Relaxed structures: Cd2SSe

A uniaxial stress strained Cd2SSe along [100]. Positive strain is tensile. Indices refer to the conventional cell of the ordered crystal (Pm). On the hexagonal axes of the simpler crystal in which S and Se aren't told apart, [100] is of the type <10-10>. The atoms and the rest of the lattice relaxed, so that the only stress is the imposed one.

Cd2SSe (Pm), relaxed in PBEsol (VASP):
{"group": "Pm", "cell": {"a": 7.305, "b": 4.217, "c": 13.753, "beta": 90.02}, "sites": [["Cd", "1a", 0.169, 0, 0.2391], ["Cd", "1a", 0.1747, 0, 0.7501], ["Cd", "1a", 0.8325, 0, 0.0072], ["Cd", "1a", 0.8439, 0, 0.5021], ["Cd", "1b", 0.3237, 0.5, 0.5029], ["Cd", "1b", 0.3331, 0.5, 0.9977], ["Cd", "1b", 0.6579, 0.5, 0.7546], ["Cd", "1b", 0.665, 0.5, 0.2441], ["S", "1a", 0.1692, 0, 0.5651], ["S", "1a", 0.1693, 0, 0.0558], ["S", "1b", 0.3302, 0.5, 0.8126], ["S", "1b", 0.6631, 0.5, 0.0599], ["Se", "1a", 0.8361, 0, 0.8159], ["Se", "1a", 0.8366, 0, 0.31], ["Se", "1b", 0.3307, 0.5, 0.3113], ["Se", "1b", 0.665, 0.5, 0.5635]]}

Cd2SSe (Pm), -0.5% uniaxial strain along [100], relaxed in PBEsol (VASP):
{"group": "Pm", "cell": {"a": 7.269, "b": 4.227, "c": 13.769, "beta": 90.01}, "sites": [["Cd", "1a", 0.1691, 0, 0.239], ["Cd", "1a", 0.1744, 0, 0.7499], ["Cd", "1a", 0.8326, 0, 0.0072], ["Cd", "1a", 0.8441, 0, 0.5019], ["Cd", "1b", 0.3239, 0.5, 0.5028], ["Cd", "1b", 0.3332, 0.5, 0.9975], ["Cd", "1b", 0.6578, 0.5, 0.7545], ["Cd", "1b", 0.6649, 0.5, 0.244], ["S", "1a", 0.1705, 0, 0.5652], ["S", "1a", 0.1705, 0, 0.0559], ["S", "1b", 0.3288, 0.5, 0.8127], ["S", "1b", 0.6641, 0.5, 0.0601], ["Se", "1a", 0.8348, 0, 0.8161], ["Se", "1a", 0.8355, 0, 0.3101], ["Se", "1b", 0.3294, 0.5, 0.3114], ["Se", "1b", 0.6663, 0.5, 0.5637]]}

Cd2SSe (Pm), -1% uniaxial strain along [100], relaxed in PBEsol (VASP):
{"group": "Pm", "cell": {"a": 7.232, "b": 4.238, "c": 13.785, "beta": 90.0}, "sites": [["Cd", "1a", 0.1691, 0, 0.7612], ["Cd", "1a", 0.1742, 0, 0.2503], ["Cd", "1a", 0.8327, 0, 0.9928], ["Cd", "1a", 0.8444, 0, 0.4984], ["Cd", "1b", 0.3242, 0.5, 0.4973], ["Cd", "1b", 0.3333, 0.5, 0.0028], ["Cd", "1b", 0.6577, 0.5, 0.2457], ["Cd", "1b", 0.6647, 0.5, 0.7561], ["S", "1a", 0.1718, 0, 0.9439], ["S", "1a", 0.1719, 0, 0.4347], ["S", "1b", 0.3274, 0.5, 0.1873], ["S", "1b", 0.6651, 0.5, 0.9398], ["Se", "1a", 0.8335, 0, 0.1836], ["Se", "1a", 0.8342, 0, 0.6898], ["Se", "1b", 0.328, 0.5, 0.6884], ["Se", "1b", 0.6678, 0.5, 0.4361]]}

Cd2SSe (Pm), -1.5% uniaxial strain along [100], relaxed in PBEsol (VASP):
{"group": "Pm", "cell": {"a": 7.196, "b": 4.248, "c": 13.8, "beta": 90.02}, "sites": [["Cd", "1a", 0.1689, 0, 0.7613], ["Cd", "1a", 0.1739, 0, 0.2504], ["Cd", "1a", 0.8329, 0, 0.9928], ["Cd", "1a", 0.8449, 0, 0.4986], ["Cd", "1b", 0.3246, 0.5, 0.4973], ["Cd", "1b", 0.3335, 0.5, 0.003], ["Cd", "1b", 0.6575, 0.5, 0.2458], ["Cd", "1b", 0.6643, 0.5, 0.7562], ["S", "1a", 0.1731, 0, 0.9438], ["S", "1a", 0.1733, 0, 0.4345], ["S", "1b", 0.326, 0.5, 0.1872], ["S", "1b", 0.6663, 0.5, 0.9396], ["Se", "1a", 0.8321, 0, 0.1834], ["Se", "1a", 0.8328, 0, 0.6897], ["Se", "1b", 0.3264, 0.5, 0.6882], ["Se", "1b", 0.6693, 0.5, 0.436]]}

Cd2SSe (Pm), -1.5% uniaxial strain along [100], other dimensions held, relaxed in PBEsol (VASP):
{"group": "Pm", "cell": {"a": 7.196, "b": 4.217, "c": 13.753, "beta": 90.02}, "sites": [["Cd", "1a", 0.1689, 0, 0.2384], ["Cd", "1a", 0.1739, 0, 0.7496], ["Cd", "1a", 0.8329, 0, 0.0073], ["Cd", "1a", 0.8447, 0, 0.5014], ["Cd", "1b", 0.3242, 0.5, 0.5027], ["Cd", "1b", 0.3336, 0.5, 0.9969], ["Cd", "1b", 0.6576, 0.5, 0.7542], ["Cd", "1b", 0.6642, 0.5, 0.2438], ["S", "1a", 0.1722, 0, 0.5656], ["S", "1a", 0.1722, 0, 0.056], ["S", "1b", 0.3272, 0.5, 0.8128], ["S", "1b", 0.6653, 0.5, 0.0604], ["Se", "1a", 0.8334, 0, 0.8167], ["Se", "1a", 0.8341, 0, 0.3103], ["Se", "1b", 0.3275, 0.5, 0.3119], ["Se", "1b", 0.668, 0.5, 0.564]]}
